Relaxed structures: TaNbN2

Films of TaNbN2 with (100) faces were cut to different thicknesses. Each has the bulk's composition, and bare surfaces. Indices refer to the conventional cell of the ordered crystal (Imm2). On the hexagonal axes of the simpler crystal in which Nb and Ta aren't told apart, (100) is of the type {11-20}. The in-plane lattice was held at the bulk's, and all atoms relaxed.

The (100) surface of TaNbN2 (Imm2), 4.4 Å film, relaxed in LDA:
12
Lattice="5.6927 0 0 0 5.0455 0 0 0 15.9126" pbc="T T F"
Nb 2.846 2.589 6.568
Ta 0 2.68 6.606
N 1.439 4.104 6.641
N 4.253 4.104 6.641
Nb 0 0.009 7.956
N 1.426 1.669 7.956
N 4.267 1.669 7.956
Ta 2.846 5.02 7.956
Nb 2.846 2.589 9.345
Ta 0 2.68 9.307
N 1.439 4.104 9.272
N 4.253 4.104 9.272

The (100) surface of TaNbN2 (Imm2), 5.8 Å film, relaxed in LDA:
16
Lattice="5.6927 0 0 0 5.0455 0 0 0 17.3688" pbc="T T F"
Nb 2.846 2.619 6.579
Ta 0 2.653 6.622
N 1.426 4.087 6.667
N 4.266 4.087 6.667
Nb 0 0.006 7.934
Ta 2.846 0.004 7.916
N 1.419 1.681 7.923
N 4.274 1.681 7.923
Nb 2.846 2.529 9.435
N 1.427 4.204 9.445
N 4.265 4.204 9.445
Ta 0 2.527 9.453
Ta 2.846 0.13 10.747
N 1.42 1.564 10.702
N 4.273 1.564 10.702
Nb 0 0.097 10.79

The (100) surface of TaNbN2 (Imm2), 7.3 Å film, relaxed in LDA:
20
Lattice="5.6927 0 0 0 5.0455 0 0 0 18.8251" pbc="T T F"
Ta 0 2.648 6.61
Nb 2.846 2.605 6.569
N 1.43 4.079 6.669
N 4.262 4.079 6.669
Nb 0 0.01 7.928
N 1.423 1.675 7.939
N 4.27 1.675 7.939
Ta 2.846 5.043 7.932
Ta 0 2.548 9.413
Nb 2.846 2.523 9.413
N 1.427 4.242 9.413
N 4.265 4.242 9.413
Nb 0 0.01 10.897
N 1.423 1.675 10.886
N 4.27 1.675 10.886
Ta 2.846 5.043 10.893
Ta 0 2.648 12.215
N 1.43 4.079 12.157
N 4.262 4.079 12.157
Nb 2.846 2.605 12.256

The (100) surface of TaNbN2 (Imm2), 8.7 Å film, relaxed in LDA:
24
Lattice="5.6927 0 0 0 5.0455 0 0 0 20.2814" pbc="T T F"
Ta 0 2.642 6.607
Nb 2.846 2.602 6.569
N 1.427 4.074 6.66
N 4.265 4.074 6.66
Nb 0 0.005 7.923
Ta 2.846 5.042 7.923
N 1.419 1.673 7.95
N 4.274 1.673 7.95
Ta 0 2.545 9.423
Nb 2.846 2.531 9.411
N 1.431 4.228 9.417
N 4.262 4.228 9.417
Nb 0 0.009 10.871
Ta 2.846 0.022 10.858
N 1.415 1.706 10.865
N 4.277 1.706 10.865
N 1.427 4.195 12.331
N 4.265 4.195 12.331
Ta 0 2.519 12.359
Nb 2.846 2.528 12.358
N 1.419 1.552 13.621
N 4.274 1.552 13.621
Nb 0 0.079 13.712
Ta 2.846 0.119 13.674
